Relaxed structures: TiCu

In TiCu, every Cu atom was replaced by Ni, Ge or Ag. Each began in the structure of TiCu, and the atoms and the lattice relaxed within its symmetry.

TiNi (P4/nmm), relaxed in PBE (ABINIT):
{"group": "P4/nmm", "origin": 2, "cell": {"a": 3.107, "c": 5.693}, "sites": [["Ni", "2c", 0.25, 0.25, 0.8728], ["Ti", "2c", 0.25, 0.25, 0.3392]]}

TiGe (P4/nmm), relaxed in PBE (ABINIT):
{"group": "P4/nmm", "origin": 2, "cell": {"a": 3.551, "c": 5.279}, "sites": [["Ge", "2c", 0.25, 0.25, 0.855], ["Ti", "2c", 0.25, 0.25, 0.3665]]}

TiAg (P4/nmm), relaxed in PBE (ABINIT):
{"group": "P4/nmm", "origin": 2, "cell": {"a": 3.263, "c": 6.478}, "sites": [["Ag", "2c", 0.25, 0.25, 0.8696], ["Ti", "2c", 0.25, 0.25, 0.3748]]}

TiAg (P4/nmm), held on the lattice of TiCu, relaxed in PBE (ABINIT):
{"group": "P4/nmm", "origin": 2, "cell": {"a": 3.127, "c": 5.907}, "sites": [["Ag", "2c", 0.25, 0.25, 0.8705], ["Ti", "2c", 0.25, 0.25, 0.373]]}
